Relaxed structures: YWO4

Hydrostatic pressure was applied to YWO4. The atoms and the lattice relaxed at each pressure.

YWO4 (I41/a), at 3 GPa, relaxed in r2SCAN (VASP):
{"group": "I4_1/a", "origin": 2, "cell": {"a": 5.195, "c": 10.847}, "sites": [["O", "16f", 0.1812, 0.0033, 0.7902], ["W", "4a", 0, 0.25, 0.125], ["Y", "4b", 0, 0.25, 0.625]]}

YWO4 (I41/a), at 3 GPa, relaxed in PBEsol (Quantum ESPRESSO):
{"group": "I4_1/a", "origin": 2, "cell": {"a": 5.155, "c": 10.717}, "sites": [["O", "16f", 0.1881, 0.4989, 0.2128], ["W", "4a", 0, 0.25, 0.125], ["Y", "4b", 0, 0.25, 0.625]]}

YWO4 (I41/a), at 6 GPa, relaxed in r2SCAN (VASP):
{"group": "I4_1/a", "origin": 2, "cell": {"a": 5.167, "c": 10.739}, "sites": [["O", "16f", 0.1851, 0.0013, 0.7886], ["W", "4a", 0, 0.25, 0.125], ["Y", "4b", 0, 0.25, 0.625]]}

YWO4 (I41/a), at 6 GPa, relaxed in PBEsol (Quantum ESPRESSO):
{"group": "I4_1/a", "origin": 2, "cell": {"a": 5.124, "c": 10.594}, "sites": [["O", "16f", 0.1934, 0.4958, 0.215], ["W", "4a", 0, 0.25, 0.125], ["Y", "4b", 0, 0.25, 0.625]]}

YWO4 (I41/a), at 9 GPa, relaxed in r2SCAN (VASP):
{"group": "I4_1/a", "origin": 2, "cell": {"a": 5.14, "c": 10.639}, "sites": [["O", "16f", 0.1887, 0.4991, 0.2132], ["W", "4a", 0, 0.25, 0.125], ["Y", "4b", 0, 0.25, 0.625]]}

YWO4 (I41/a), at 9 GPa, relaxed in PBEsol (Quantum ESPRESSO):
{"group": "I4_1/a", "origin": 2, "cell": {"a": 5.093, "c": 10.47}, "sites": [["O", "16f", 0.1992, 0.4922, 0.2178], ["W", "4a", 0, 0.25, 0.125], ["Y", "4b", 0, 0.25, 0.625]]}

YWO4 (I41/a), at 12 GPa, relaxed in r2SCAN (VASP) (doubtful):
{"group": "I4_1/a", "origin": 2, "cell": {"a": 5.114, "c": 10.542}, "sites": [["O", "16f", 0.1927, 0.4967, 0.215], ["W", "4a", 0, 0.25, 0.125], ["Y", "4b", 0, 0.25, 0.625]]}

YWO4 (I41/a), at 12 GPa, relaxed in PBEsol (Quantum ESPRESSO):
{"group": "I4_1/a", "origin": 2, "cell": {"a": 5.06, "c": 10.341}, "sites": [["O", "16f", 0.2061, 0.4879, 0.2211], ["W", "4a", 0, 0.25, 0.125], ["Y", "4b", 0, 0.25, 0.625]]}
